Relaxed structures: AlAs

A uniaxial stress strained AlAs along [001]. Positive strain is tensile. The atoms and the rest of the lattice relaxed, so that the only stress is the imposed one.

AlAs (F-43m), relaxed in PBE+D3 (ABINIT) (doubtful):
{"group": "F-43m", "cell": {"a": 5.688}, "sites": [["Al", "4a", 0, 0, 0], ["As", "4c", 0.25, 0.25, 0.25]]}

AlAs (F-43m), -1% uniaxial strain along [001], relaxed in PBEsol (Quantum ESPRESSO):
{"group": "I-4m2", "cell": {"a": 4.03, "c": 5.623}, "sites": [["Al", "2a", 0, 0, 0], ["As", "2d", 0, 0.5, 0.75]]}

AlAs (F-43m), -1% uniaxial strain along [001], relaxed in PBE+D3 (ABINIT) (doubtful):
{"group": "I-4m2", "cell": {"a": 4.036, "c": 5.631}, "sites": [["Al", "2a", 0, 0, 0], ["As", "2c", 0, 0.5, 0.25]]}

AlAs (F-43m), -1% uniaxial strain along [001], relaxed in r2SCAN (VASP):
{"group": "I-4m2", "cell": {"a": 4.027, "c": 5.62}, "sites": [["Al", "2a", 0, 0, 0], ["As", "2d", 0, 0.5, 0.75]]}

AlAs (F-43m), -1% uniaxial strain along [001], relaxed in PBE+D3(BJ) (CP2K):
{"group": "I-4m2", "cell": {"a": 4.025, "c": 5.616}, "sites": [["Al", "2a", 0, 0, 0], ["As", "2d", 0, 0.5, 0.75]]}

AlAs (F-43m), -0.5% uniaxial strain along [001], relaxed in PBEsol (Quantum ESPRESSO):
{"group": "I-4m2", "cell": {"a": 4.023, "c": 5.651}, "sites": [["Al", "2a", 0, 0, 0], ["As", "2d", 0, 0.5, 0.75]]}

AlAs (F-43m), -0.5% uniaxial strain along [001], relaxed in PBE+D3 (ABINIT) (doubtful):
{"group": "I-4m2", "cell": {"a": 4.029, "c": 5.66}, "sites": [["Al", "2a", 0, 0, 0], ["As", "2d", 0, 0.5, 0.75]]}

AlAs (F-43m), -0.5% uniaxial strain along [001], relaxed in r2SCAN (VASP):
{"group": "I-4m2", "cell": {"a": 4.02, "c": 5.648}, "sites": [["Al", "2a", 0, 0, 0], ["As", "2c", 0, 0.5, 0.25]]}

AlAs (F-43m), -0.5% uniaxial strain along [001], relaxed in PBE+D3(BJ) (CP2K):
{"group": "I-4m2", "cell": {"a": 4.018, "c": 5.644}, "sites": [["Al", "2a", 0, 0, 0], ["As", "2c", 0, 0.5, 0.25]]}

AlAs (F-43m), +0.5% uniaxial strain along [001], relaxed in PBEsol (Quantum ESPRESSO):
{"group": "I-4m2", "cell": {"a": 4.009, "c": 5.708}, "sites": [["Al", "2a", 0, 0, 0], ["As", "2c", 0, 0.5, 0.25]]}

AlAs (F-43m), +0.5% uniaxial strain along [001], relaxed in PBE+D3 (ABINIT) (doubtful):
{"group": "I-4m2", "cell": {"a": 4.015, "c": 5.716}, "sites": [["Al", "2a", 0, 0, 0], ["As", "2c", 0, 0.5, 0.25]]}

AlAs (F-43m), +0.5% uniaxial strain along [001], relaxed in r2SCAN (VASP):
{"group": "I-4m2", "cell": {"a": 4.007, "c": 5.705}, "sites": [["Al", "2a", 0, 0, 0], ["As", "2c", 0, 0.5, 0.25]]}

AlAs (F-43m), +0.5% uniaxial strain along [001], relaxed in PBE+D3(BJ) (CP2K):
{"group": "I-4m2", "cell": {"a": 4.005, "c": 5.701}, "sites": [["Al", "2a", 0, 0, 0], ["As", "2c", 0, 0.5, 0.25]]}

AlAs (F-43m), +1% uniaxial strain along [001], relaxed in PBEsol (Quantum ESPRESSO):
{"group": "I-4m2", "cell": {"a": 4.003, "c": 5.736}, "sites": [["Al", "2a", 0, 0, 0], ["As", "2c", 0, 0.5, 0.25]]}

AlAs (F-43m), +1% uniaxial strain along [001], relaxed in PBE+D3 (ABINIT) (doubtful):
{"group": "I-4m2", "cell": {"a": 4.009, "c": 5.745}, "sites": [["Al", "2a", 0, 0, 0], ["As", "2c", 0, 0.5, 0.25]]}

AlAs (F-43m), +1% uniaxial strain along [001], relaxed in r2SCAN (VASP):
{"group": "I-4m2", "cell": {"a": 4.001, "c": 5.733}, "sites": [["Al", "2a", 0, 0, 0], ["As", "2c", 0, 0.5, 0.25]]}

AlAs (F-43m), +1% uniaxial strain along [001], relaxed in PBE+D3(BJ) (CP2K):
{"group": "I-4m2", "cell": {"a": 3.998, "c": 5.729}, "sites": [["Al", "2a", 0, 0, 0], ["As", "2c", 0, 0.5, 0.25]]}

AlAs (F-43m), +1% uniaxial strain along [001], other dimensions held, relaxed in PBEsol (Quantum ESPRESSO):
{"group": "I-4m2", "cell": {"a": 4.016, "c": 5.736}, "sites": [["Al", "2a", 0, 0, 0], ["As", "2c", 0, 0.5, 0.25]]}

AlAs (F-43m), +1% uniaxial strain along [001], other dimensions held, relaxed in PBE+D3 (ABINIT) (doubtful):
{"group": "I-4m2", "cell": {"a": 4.022, "c": 5.745}, "sites": [["Al", "2a", 0, 0, 0], ["As", "2c", 0, 0.5, 0.25]]}

AlAs (F-43m), +1% uniaxial strain along [001], other dimensions held, relaxed in r2SCAN (VASP):
{"group": "I-4m2", "cell": {"a": 4.014, "c": 5.733}, "sites": [["Al", "2a", 0, 0, 0], ["As", "2c", 0, 0.5, 0.25]]}

AlAs (F-43m), +1% uniaxial strain along [001], other dimensions held, relaxed in PBE+D3(BJ) (CP2K):
{"group": "I-4m2", "cell": {"a": 4.011, "c": 5.729}, "sites": [["Al", "2a", 0, 0, 0], ["As", "2c", 0, 0.5, 0.25]]}
